Relaxed structures: LaSF

In LaSF, one F atom in 18 was replaced by O, Cl or Se. All runs used one cell of 54 atoms, in which the atoms and the lattice relaxed.

LaSF (P-6m2), relaxed in r2SCAN+rVV10:
{"group": "P-6m2", "cell": {"a": 4.125, "c": 4.008}, "sites": [["F", "1c", "1/3", "2/3", 0], ["La", "1a", 0, 0, 0], ["S", "1f", "2/3", "1/3", 0.5]]}

O substituting for F in LaSF (P-6m2), 1 in 18, relaxed in r2SCAN:
{"group": "R3m", "cell": {"a": 12.391, "c": 24.326}, "sites": [["F", "3a", 0, 0, 0.1112], ["F", "3a", 0, 0, 0.2762], ["F", "3a", 0, 0, 0.4446], ["F", "3a", 0, 0, 0.6129], ["F", "3a", 0, 0, 0.9442], ["F", "18c", 0, 0.3323, 0.7778], ["F", "18c", 0.0001, 0.3329, 0.2777], ["La", "9b", 0.2098, 0.1049, 0.7777], ["La", "9b", 0.2217, 0.1109, 0.2781], ["La", "9b", 0.2219, 0.4439, 0.1112], ["La", "9b", 0.222, 0.4439, 0.6109], ["La", "9b", 0.222, 0.4439, 0.7779], ["La", "9b", 0.2222, 0.4444, 0.2778], ["O", "3a", 0, 0, 0.7774], ["S", "9b", 0.1073, 0.5536, 0.3596], ["S", "9b", 0.108, 0.554, 0.5293], ["S", "9b", 0.1103, 0.2207, 0.5285], ["S", "9b", 0.1104, 0.2208, 0.3605], ["S", "9b", 0.1107, 0.5553, 0.8609], ["S", "9b", 0.1111, 0.2222, 0.0279]]}

O substituting for F in LaSF (P-6m2), 1 in 18, relaxed in PBEsol:
{"group": "R3m", "cell": {"a": 12.266, "c": 23.948}, "sites": [["F", "3a", 0, 0, 0.2775], ["F", "3a", 0, 0, 0.4445], ["F", "3a", 0, 0, 0.6095], ["F", "3a", 0, 0, 0.7779], ["F", "3a", 0, 0, 0.9463], ["F", "18c", 0.0001, 0.333, 0.611], ["F", "18c", 0.001, 0.3343, 0.7778], ["La", "9b", 0.2103, 0.1052, 0.111], ["La", "9b", 0.2217, 0.1109, 0.6114], ["La", "9b", 0.222, 0.4439, 0.1112], ["La", "9b", 0.222, 0.4439, 0.4445], ["La", "9b", 0.222, 0.444, 0.9442], ["La", "9b", 0.2222, 0.4444, 0.6112], ["O", "3a", 0, 0, 0.1107], ["S", "9b", 0.1074, 0.5537, 0.6931], ["S", "9b", 0.1082, 0.5541, 0.8625], ["S", "9b", 0.1104, 0.2207, 0.8618], ["S", "9b", 0.1104, 0.2209, 0.6938], ["S", "9b", 0.1107, 0.5553, 0.1943], ["S", "9b", 0.1111, 0.2221, 0.3612]]}

O substituting for F in LaSF (P-6m2), 1 in 18, relaxed in r2SCAN+rVV10:
{"group": "R3m", "cell": {"a": 12.351, "c": 24.186}, "sites": [["F", "3a", 0, 0, 0.2774], ["F", "3a", 0, 0, 0.4445], ["F", "3a", 0, 0, 0.6097], ["F", "3a", 0, 0, 0.7779], ["F", "3a", 0, 0, 0.9462], ["F", "18c", 0.0001, 0.333, 0.6111], ["F", "18c", 0.001, 0.3344, 0.7778], ["La", "9b", 0.2102, 0.1051, 0.111], ["La", "9b", 0.2217, 0.1109, 0.6115], ["La", "9b", 0.222, 0.4439, 0.4445], ["La", "9b", 0.222, 0.444, 0.1112], ["La", "9b", 0.222, 0.444, 0.9442], ["La", "9b", 0.2222, 0.4443, 0.6111], ["O", "3a", 0, 0, 0.1107], ["S", "9b", 0.1073, 0.5537, 0.693], ["S", "9b", 0.1079, 0.554, 0.8626], ["S", "9b", 0.1104, 0.2209, 0.8618], ["S", "9b", 0.1105, 0.221, 0.6939], ["S", "9b", 0.1108, 0.5554, 0.1942], ["S", "9b", 0.1111, 0.2221, 0.3612]]}

Cl substituting for F in LaSF (P-6m2), 1 in 18, relaxed in r2SCAN:
{"group": "R3m", "cell": {"a": 12.511, "c": 24.194}, "sites": [["Cl", "3a", 0, 0, 0.1], ["F", "3a", 0, 0, 0.2776], ["F", "3a", 0, 0, 0.4438], ["F", "3a", 0, 0, 0.6118], ["F", "3a", 0, 0, 0.7772], ["F", "3a", 0, 0, 0.9496], ["F", "18c", 0.0004, 0.3381, 0.1121], ["F", "18c", 0.0006, 0.3348, 0.2768], ["La", "9b", 0.2114, 0.4228, 0.78], ["La", "9b", 0.221, 0.1105, 0.4439], ["La", "9b", 0.2215, 0.1108, 0.7778], ["La", "9b", 0.2215, 0.1108, 0.2782], ["La", "9b", 0.2219, 0.4438, 0.2765], ["La", "9b", 0.222, 0.4441, 0.6128], ["S", "9b", 0.0972, 0.5486, 0.6926], ["S", "9b", 0.1079, 0.554, 0.8611], ["S", "9b", 0.1084, 0.2169, 0.8618], ["S", "9b", 0.1105, 0.5553, 0.0274], ["S", "9b", 0.1105, 0.2211, 0.6951], ["S", "9b", 0.1107, 0.2214, 0.5281]]}

Cl substituting for F in LaSF (P-6m2), 1 in 18, relaxed in PBEsol:
{"group": "R3m", "cell": {"a": 12.387, "c": 23.816}, "sites": [["Cl", "3a", 0, 0, 0.7748], ["F", "3a", 0, 0, 0.1111], ["F", "3a", 0, 0, 0.2775], ["F", "3a", 0, 0, 0.4441], ["F", "3a", 0, 0, 0.6145], ["F", "3a", 0, 0, 0.9426], ["F", "18c", 0.0007, 0.3384, 0.778], ["F", "18c", 0.0011, 0.3335, 0.2775], ["La", "9b", 0.2112, 0.4224, 0.4454], ["La", "9b", 0.221, 0.1105, 0.1107], ["La", "9b", 0.2215, 0.1107, 0.4444], ["La", "9b", 0.2217, 0.1109, 0.9445], ["La", "9b", 0.2219, 0.4438, 0.9432], ["La", "9b", 0.2221, 0.1111, 0.6126], ["S", "9b", 0.1026, 0.5513, 0.3602], ["S", "9b", 0.1049, 0.5524, 0.5282], ["S", "9b", 0.1087, 0.2175, 0.5282], ["S", "9b", 0.1099, 0.2198, 0.3613], ["S", "9b", 0.1108, 0.2216, 0.0272], ["S", "9b", 0.1109, 0.5555, 0.8613]]}

Cl substituting for F in LaSF (P-6m2), 1 in 18, relaxed in r2SCAN+rVV10:
{"group": "R3m", "cell": {"a": 12.472, "c": 24.054}, "sites": [["Cl", "3a", 0, 0, 0.7657], ["F", "3a", 0, 0, 0.1104], ["F", "3a", 0, 0, 0.2785], ["F", "3a", 0, 0, 0.4438], ["F", "3a", 0, 0, 0.6169], ["F", "3a", 0, 0, 0.9444], ["F", "18c", 0.0004, 0.3381, 0.7789], ["F", "18c", 0.0006, 0.3346, 0.9434], ["La", "9b", 0.2116, 0.4231, 0.4467], ["La", "9b", 0.221, 0.1105, 0.1106], ["La", "9b", 0.2215, 0.1107, 0.9447], ["La", "9b", 0.2215, 0.1108, 0.4446], ["La", "9b", 0.2219, 0.4439, 0.9433], ["La", "9b", 0.2221, 0.4441, 0.2795], ["S", "9b", 0.097, 0.5485, 0.3595], ["S", "9b", 0.1083, 0.2165, 0.5287], ["S", "9b", 0.1086, 0.5543, 0.5276], ["S", "9b", 0.1104, 0.5552, 0.6941], ["S", "9b", 0.1105, 0.2209, 0.3616], ["S", "9b", 0.1108, 0.2215, 0.1948]]}

Se substituting for F in LaSF (P-6m2), 1 in 18, spin-polarized, relaxed in r2SCAN:
{"group": "R3m", "cell": {"a": 12.51, "c": 24.258}, "sites": [["F", "3a", 0, 0, 0.2795], ["F", "3a", 0, 0, 0.4435], ["F", "3a", 0, 0, 0.6135], ["F", "3a", 0, 0, 0.777], ["F", "3a", 0, 0, 0.9446], ["F", "18c", 0.0002, 0.3377, 0.1139], ["F", "18c", 0.0018, 0.3348, 0.2756], ["La", "9b", 0.2143, 0.4286, 0.7819], ["La", "9b", 0.22, 0.11, 0.2776], ["La", "9b", 0.2205, 0.1102, 0.4442], ["La", "9b", 0.2214, 0.4429, 0.6128], ["La", "9b", 0.2218, 0.1109, 0.7783], ["La", "9b", 0.2222, 0.4444, 0.2774], ["S", "9b", 0.0813, 0.5406, 0.6925], ["S", "9b", 0.1086, 0.2172, 0.8625], ["S", "9b", 0.1086, 0.2172, 0.1927], ["S", "9b", 0.1089, 0.5545, 0.0276], ["S", "9b", 0.1101, 0.555, 0.3621], ["S", "9b", 0.1102, 0.2204, 0.529], ["Se", "3a", 0, 0, 0.0641]]}

Se substituting for F in LaSF (P-6m2), 1 in 18, spin-polarized, relaxed in PBEsol:
{"group": "R3m", "cell": {"a": 12.379, "c": 23.856}, "sites": [["F", "3a", 0, 0, 0.28], ["F", "3a", 0, 0, 0.4437], ["F", "3a", 0, 0, 0.6138], ["F", "3a", 0, 0, 0.7772], ["F", "3a", 0, 0, 0.9411], ["F", "18c", 0, 0.3374, 0.1143], ["F", "18c", 0.0014, 0.3344, 0.2757], ["La", "9b", 0.2152, 0.4305, 0.781], ["La", "9b", 0.22, 0.11, 0.2775], ["La", "9b", 0.2205, 0.1102, 0.4447], ["La", "9b", 0.2216, 0.4431, 0.6128], ["La", "9b", 0.2218, 0.1109, 0.7787], ["La", "9b", 0.2222, 0.4444, 0.2778], ["S", "9b", 0.0811, 0.5406, 0.6937], ["S", "9b", 0.1076, 0.2152, 0.1923], ["S", "9b", 0.1086, 0.5543, 0.0278], ["S", "9b", 0.1092, 0.2183, 0.8625], ["S", "9b", 0.1102, 0.5551, 0.362], ["S", "9b", 0.1103, 0.2206, 0.5294], ["Se", "3a", 0, 0, 0.058]]}

Se substituting for F in LaSF (P-6m2), 1 in 18, spin-polarized, relaxed in r2SCAN+rVV10:
{"group": "R3m", "cell": {"a": 12.469, "c": 24.114}, "sites": [["F", "3a", 0, 0, 0.2795], ["F", "3a", 0, 0, 0.4436], ["F", "3a", 0, 0, 0.6135], ["F", "3a", 0, 0, 0.777], ["F", "3a", 0, 0, 0.9438], ["F", "18c", 0.0002, 0.3376, 0.114], ["F", "18c", 0.0016, 0.3346, 0.2756], ["La", "9b", 0.2146, 0.4291, 0.7816], ["La", "9b", 0.22, 0.11, 0.2775], ["La", "9b", 0.2204, 0.1102, 0.4444], ["La", "9b", 0.2215, 0.443, 0.6129], ["La", "9b", 0.2218, 0.1109, 0.7784], ["La", "9b", 0.2222, 0.4443, 0.2776], ["S", "9b", 0.0812, 0.5406, 0.6928], ["S", "9b", 0.1084, 0.2169, 0.1926], ["S", "9b", 0.1087, 0.2174, 0.8626], ["S", "9b", 0.1089, 0.5545, 0.0277], ["S", "9b", 0.1102, 0.5551, 0.362], ["S", "9b", 0.1103, 0.2206, 0.5291], ["Se", "3a", 0, 0, 0.0625]]}
